Relaxed structures: GeSiO4

In GeSiO4, a fraction x of the Si atoms was replaced by Sn. Every composition used one cell of 12 atoms with 2 of these sites, and the atoms and the lattice relaxed.

Ge2SnSiO8 (P1), relaxed in PBE:
12
Lattice="5.1168 -0.0004 0.0013 -0.0004 5.1693 -0.0029 0.0027 -0.0042 7.479" pbc="T T T"
O 2.507 3.495 0.379
Sn 2.26 1.62 0.892
O 0.348 1.42 1.346
O 3.041 1.172 2.639
Ge 4.776 0.944 2.906
O 5.096 4.394 3.21
O 0.186 1.804 4.355
Ge 0.354 3.53 4.704
O 2.04 3.755 5.155
O 4.492 3.954 6.103
Si 2.913 4.233 6.454
O 2.702 0.666 6.722
